CoPt2Si3 (P21/m)

CoPt2Si3 was built from CoNi2Si3 (P21/m; itself made from NiSi by substitution) by replacing Ni by Pt.

Structure relaxed by r2SCAN in the program VASP. Also run on that structure: the hybrid HSE06 (VASP). Relaxed separately: PBEsol (VASP) and the machine-learned potential PET-OMat-S.

Computing times, on virtual CPUs of a shared Intel Xeon server
Method | k-points | One run
r2SCAN (VASP) | 5×9×4 | not given
r2SCAN (GPAW) | 5×9×4 | 5.1 min on 8 CPUs
PBEsol (VASP) | 5×9×4 | not given
rSCAN (VASP) | 5×9×4 | not given
HSE06 (VASP) | 6×10×4 | not given
HSEsol (VASP) | 6×10×4 | not given
PET-OMat-S | n/a | under 1 s on 1 CPU
One run is the wall time to compute the 12-atom cell from scratch, at fixed geometry with those k-points, plus any analysis of its bands, orbitals and charges, which differs between methods. HSE06 (VASP) takes its exact exchange from every second k-point along each axis. HSEsol (VASP) takes its exact exchange from every second k-point along each axis.

The properties listed below are for a state with no moment on Co. HSE06 tends to make a metal's bands too wide and its moments too large, so a GGA is often nearer to measurement. The density of states is a broadened average over interpolated bands, and can be 20% or more from the value at the Fermi level itself.

The crystal is monoclinic (P21/m). Its primitive cell in extended XYZ format, in Å:
12
Lattice="5.8855 0 -0.1167 0 3.3419 0 -0.2298 0 8.1572" pbc="T T T"
Si 4.677 2.506 7.917
Si 0.979 0.835 0.123
Si 2.605 2.506 5.183
Si 5.005 0.835 5.736
Si 0.651 2.506 2.305
Si 3.051 0.835 2.858
Co 0.589 2.506 6.584
Co 5.067 0.835 1.456
Pt 2.728 2.506 1.085
Pt 2.927 0.835 6.956
Pt 1.054 0.835 4.221
Pt 4.602 2.506 3.82

Property | Method and value
Formation energy (eV/atom) | r2SCAN gives −0.508, PBEsol gives −0.638, PET-OMat-S gives −0.544
Volume per atom (Å³) | r2SCAN gives 13.36, PBEsol gives 13.23, PET-OMat-S gives 13.65
Bulk modulus (GPa) | PET-OMat-S gives 189
Density of states within 0.4 eV of E_F (states/eV per atom) | r2SCAN gives 0.25, HSE06 gives 0.17, PBEsol gives 0.27

It has no band gap in r2SCAN. It has none in HSE06 or HSEsol either.

At 0 K, PET-OMat-S finds no imaginary vibration in a supercell of 24 atoms.